Relaxed structures: SrAs

The amount of Pb in SrAs was varied, by putting it in place of one As atom in cells of 48, 32 and 16 atoms. In each cell the atoms and the lattice relaxed.

SrAs (P-6m2), relaxed in HSE06 (VASP):
{"group": "P-6m2", "cell": {"a": 4.854, "c": 6.079}, "sites": [["As", "2i", "2/3", "1/3", 0.2138], ["Sr", "1a", 0, 0, 0], ["Sr", "1d", "1/3", "2/3", 0.5]]}

Pb substituting for As in SrAs (P-6m2), 4.17% Pb, relaxed in r2SCAN (our DFT code):
{"group": "R3", "cell": {"a": 16.882, "c": 18.356}, "sites": [["As", "3a", 0, 0, 0.095], ["As", "3a", 0, 0, 0.2406], ["As", "3a", 0, 0, 0.4282], ["As", "3a", 0, 0, 0.5727], ["As", "3a", 0, 0, 0.9092], ["As", "9b", 0.0003, 0.4999, 0.7616], ["As", "9b", 0.0014, 0.5008, 0.9045], ["As", "9b", 0.0018, 0.501, 0.0955], ["As", "9b", 0.1663, 0.8329, 0.5714], ["As", "9b", 0.1672, 0.3355, 0.7622], ["As", "9b", 0.1674, 0.3348, 0.9056], ["Pb", "3a", 0, 0, 0.7489], ["Sr", "9b", 0.0004, 0.1697, 0.8351], ["Sr", "9b", 0.0004, 0.1654, 0.1671], ["Sr", "9b", 0.0005, 0.8351, 0.0002], ["Sr", "9b", 0.0008, 0.3335, 0.3342], ["Sr", "9b", 0.0012, 0.6674, 0.8327], ["Sr", "9b", 0.1577, 0.6669, 0.33], ["Sr", "9b", 0.1656, 0.1652, 0.3339], ["Sr", "9b", 0.1664, 0.0007, 0.5012]]}

Pb substituting for As in SrAs (P-6m2), 4.17% Pb, relaxed in PBEsol (our DFT code):
{"group": "R3", "cell": {"a": 16.731, "c": 17.939}, "sites": [["As", "3a", 0, 0, 0.2461], ["As", "3a", 0, 0, 0.4246], ["As", "3a", 0, 0, 0.576], ["As", "3a", 0, 0, 0.7589], ["As", "3a", 0, 0, 0.9079], ["As", "9b", 0.0001, 0.5004, 0.5732], ["As", "9b", 0.0002, 0.4998, 0.093], ["As", "9b", 0.0016, 0.5008, 0.2394], ["As", "9b", 0.0017, 0.5007, 0.4272], ["As", "9b", 0.1671, 0.3353, 0.0938], ["As", "9b", 0.1675, 0.8323, 0.2406], ["Pb", "3a", 0, 0, 0.0818], ["Sr", "9b", 0.0003, 0.1648, 0.5001], ["Sr", "9b", 0.0005, 0.834, 0.3333], ["Sr", "9b", 0.0005, 0.1698, 0.169], ["Sr", "9b", 0.0009, 0.3335, 0.6675], ["Sr", "9b", 0.0011, 0.6673, 0.166], ["Sr", "9b", 0.158, 0.6671, 0.6634], ["Sr", "9b", 0.1655, 0.1653, 0.6671], ["Sr", "9b", 0.1661, 0.0008, 0.8345]]}

Pb substituting for As in SrAs (P-6m2), 4.17% Pb, relaxed in HSE06 (VASP):
{"group": "R3", "cell": {"a": 16.878, "c": 18.291}, "sites": [["As", "3a", 0, 0, 0.0961], ["As", "3a", 0, 0, 0.2399], ["As", "3a", 0, 0, 0.4287], ["As", "3a", 0, 0, 0.5715], ["As", "3a", 0, 0, 0.9086], ["As", "9b", 0.0001, 0.5005, 0.2379], ["As", "9b", 0.0003, 0.5, 0.7618], ["As", "9b", 0.0014, 0.5009, 0.9042], ["As", "9b", 0.0018, 0.501, 0.0958], ["As", "9b", 0.1672, 0.3355, 0.7625], ["As", "9b", 0.1674, 0.3349, 0.9054], ["Pb", "3a", 0, 0, 0.7496], ["Sr", "9b", 0.0004, 0.17, 0.8353], ["Sr", "9b", 0.0005, 0.1656, 0.1672], ["Sr", "9b", 0.0005, 0.8353, 0.0001], ["Sr", "9b", 0.001, 0.3336, 0.3343], ["Sr", "9b", 0.0013, 0.6675, 0.8327], ["Sr", "9b", 0.1577, 0.6669, 0.3298], ["Sr", "9b", 0.1655, 0.1651, 0.3339], ["Sr", "9b", 0.1665, 0.0008, 0.5011]]}

Pb substituting for As in SrAs (P-6m2), 6.25% Pb, relaxed in r2SCAN (our DFT code):
{"group": "P3m1", "cell": {"a": 9.759, "c": 12.296}, "sites": [["As", "1a", 0, 0, 0.3907], ["As", "1a", 0, 0, 0.6064], ["As", "1a", 0, 0, 0.8858], ["As", "3d", 0.0015, 0.5007, 0.608], ["As", "3d", 0.5001, 0.0002, 0.1045], ["As", "3d", 0.5001, 0.0002, 0.3954], ["As", "3d", 0.5007, 0.0013, 0.8908], ["Pb", "1a", 0, 0, 0.1246], ["Sr", "1b", "1/3", "2/3", 0.2482], ["Sr", "1b", "1/3", "2/3", 0.7473], ["Sr", "1c", "2/3", "1/3", 0.5059], ["Sr", "1c", "2/3", "1/3", 0.9972], ["Sr", "3d", 0.1656, 0.3312, 0.4989], ["Sr", "3d", 0.1689, 0.3378, 0.9956], ["Sr", "3d", 0.3294, 0.1647, 0.7496], ["Sr", "3d", 0.3493, 0.1747, 0.2551]]}

Pb substituting for As in SrAs (P-6m2), 6.25% Pb, relaxed in PBEsol (our DFT code):
{"group": "P3m1", "cell": {"a": 9.663, "c": 12.061}, "sites": [["As", "1a", 0, 0, 0.3887], ["As", "1a", 0, 0, 0.609], ["As", "1a", 0, 0, 0.8836], ["As", "3d", 0.0016, 0.5008, 0.6109], ["As", "3d", 0.5, 0, 0.1068], ["As", "3d", 0.5, 0.0001, 0.3934], ["As", "3d", 0.5008, 0.0016, 0.888], ["Pb", "1a", 0, 0, 0.1255], ["Sr", "1b", "1/3", "2/3", 0.2486], ["Sr", "1b", "1/3", "2/3", 0.7472], ["Sr", "1c", "2/3", "1/3", 0.5065], ["Sr", "1c", "2/3", "1/3", 0.9971], ["Sr", "3d", 0.1657, 0.3313, 0.4991], ["Sr", "3d", 0.1695, 0.339, 0.9949], ["Sr", "3d", 0.3301, 0.1651, 0.7494], ["Sr", "3d", 0.3504, 0.1752, 0.2554]]}

Pb substituting for As in SrAs (P-6m2), 6.25% Pb, relaxed in HSE06 (VASP):
{"group": "P3m1", "cell": {"a": 9.761, "c": 12.266}, "sites": [["As", "1a", 0, 0, 0.3925], ["As", "1a", 0, 0, 0.6046], ["As", "1a", 0, 0, 0.8874], ["As", "3d", 0.0014, 0.5007, 0.6073], ["As", "3d", 0.5001, 0.0003, 0.1035], ["As", "3d", 0.5001, 0.0003, 0.3963], ["As", "3d", 0.5007, 0.0014, 0.8916], ["Pb", "1a", 0, 0, 0.1236], ["Sr", "1b", "1/3", "2/3", 0.248], ["Sr", "1b", "1/3", "2/3", 0.7473], ["Sr", "1c", "2/3", "1/3", 0.5062], ["Sr", "1c", "2/3", "1/3", 0.997], ["Sr", "3d", 0.1658, 0.3316, 0.4989], ["Sr", "3d", 0.1691, 0.3383, 0.9955], ["Sr", "3d", 0.3284, 0.1642, 0.7497], ["Sr", "3d", 0.3491, 0.1746, 0.255]]}

Pb substituting for As in SrAs (P-6m2), 12.5% Pb, relaxed in r2SCAN (our DFT code):
16
Lattice="-4.8953 -0.0013 -6.1928 4.8953 -0.0013 -6.1928 4.8953 -8.5089 -0.0018" pbc="T T T"
Sr 2.448 -1.573 -9.26
Sr 4.751 -5.616 -9.237
As 2.448 -7.091 -7.571
As 7.343 -7.081 -7.565
As -0.006 -2.844 -7.511
As 4.901 -2.844 -7.511
Sr 0.044 -0.017 -6.26
Sr 2.448 -4.221 -6.171
As 7.343 -7.086 -4.916
As -0.011 -2.83 -4.896
As 4.907 -2.83 -4.896
Pb 2.448 -7.11 -4.63
Sr 2.448 -1.375 -3.123
Sr 5.04 -5.615 -3.045
Sr 2.448 -4.271 -0.053
Sr -0.044 -0.015 -0.067

Pb substituting for As in SrAs (P-6m2), 12.5% Pb, relaxed in PBEsol (our DFT code):
16
Lattice="-4.8486 -0.002 -6.0617 4.8486 -0.002 -6.0617 4.8486 -8.4315 -0.0027" pbc="T T T"
Sr 2.424 -1.562 -9.063
Sr 4.712 -5.559 -9.041
As 2.424 -7.031 -7.455
As 7.273 -7.013 -7.432
As -0.009 -2.819 -7.377
As 4.858 -2.819 -7.377
Sr 0.05 -0.016 -6.133
Sr 4.798 -0.016 -6.133
Sr 2.424 -4.182 -6.045
As 7.273 -7.023 -4.764
As -0.01 -2.802 -4.762
As 4.859 -2.802 -4.762
Pb 2.424 -7.05 -4.521
Sr 2.424 -1.373 -3.054
Sr 4.985 -5.557 -2.98
Sr 2.424 -4.236 -0.046

Pb substituting for As in SrAs (P-6m2), 12.5% Pb, relaxed in HSE06 (VASP):
16
Lattice="-4.8912 -0.0057 -6.1602 4.8912 -0.0057 -6.1602 4.8912 -8.5295 -0.0078" pbc="T T T"
Sr 4.745 -5.633 -9.19
Sr 2.446 -1.592 -9.219
As 2.446 -7.114 -7.533
As 7.337 -7.094 -7.518
As -0.003 -2.856 -7.473
As 4.894 -2.856 -7.473
Sr 0.044 -0.027 -6.232
Sr 2.446 -4.236 -6.136
As 7.337 -7.102 -4.904
As -0.009 -2.839 -4.874
As 4.9 -2.839 -4.874
Pb 2.446 -7.136 -4.608
Sr 2.446 -1.379 -3.11
Sr 5.038 -5.628 -3.03
Sr 2.446 -4.274 -0.057
Sr -0.044 -0.022 -0.072
